Li3PS2Se2 (C2)

The starting structure is that of Li3PS4 (I-42m), with 1/2 of the S replaced by Se in one ordered arrangement.

Our DFT code relaxed the cell in PBEsol, with our DFT code's soft PAW datasets, plane waves to 420 eV, Gaussian smearing of 0.02 eV. That geometry also served for G0W0@PBE (VASP). A copy was also relaxed with the machine-learned potential PET-OMat-S.

Computing times, on virtual CPUs of a shared Intel Xeon (Granite Rapids) server
Method | k-points | One run
PBEsol (our DFT code) | 5×5×5 | 81 s on 1 CPU
r2SCAN (our DFT code) | 5×5×5 | 74 s on 1 CPU
HSE06+D4 (our DFT code) | 3×3×3 | 3.5 min on 1 CPU
G0W0@PBE (VASP) | 2×2×2 | not given
PET-OMat-S | n/a | under 1 s on 1 CPU
One run is the wall time to compute the 8-atom cell from scratch, at fixed geometry with those k-points, plus any analysis of its bands, orbitals and charges, which differs between methods.

The G0W0@PBE gap is rough, as its k-mesh is coarse. The formation energy's elemental references include orthorhombic P and the S8 molecule.

The crystal is monoclinic (C2). Its primitive cell in extended XYZ format, in Å:
8
Lattice="-3.0376 2.8634 -4.8788 -3.0376 -2.8634 -4.8788 -2.8117 0 5.0124" pbc="T T T"
Li -4.443 0.059 -2.373
Li -5.197 0.051 -6.207
Li -3.69 0.051 1.462
P -3.038 2.777 -4.879
S -2.644 1.608 -3.235
S -6.243 1.608 -1.51
Se -4.107 -1.645 -0.294
Se -4.78 -1.645 -4.451

Li has 2 S at 2.36 to 2.53 and 2 Se at 2.48 to 2.71 Å; P has 2 S at 2.06 and 2 Se at 2.22 Å.

Band gap (eV): PBEsol gives 2.27, G0W0@PBE gives 3.92
Formation energy (eV/atom): PBEsol gives −0.848, PET-OMat-S gives −0.858
Volume per atom (Å³): PBEsol gives 20.72, PET-OMat-S gives 21.56
Mean static permittivity: PBEsol gives 7.8
Bulk modulus (GPa): PBEsol gives 31, PET-OMat-S gives 29
Harmonic-mean electron mass (m_e): PBEsol gives 1.439

In PBEsol the gap is indirect; the valence edge is mainly Se p and S p; the conduction edge is mainly Se p, P s and S p.

At 0 K, PBEsol finds no imaginary vibration at the zone centre.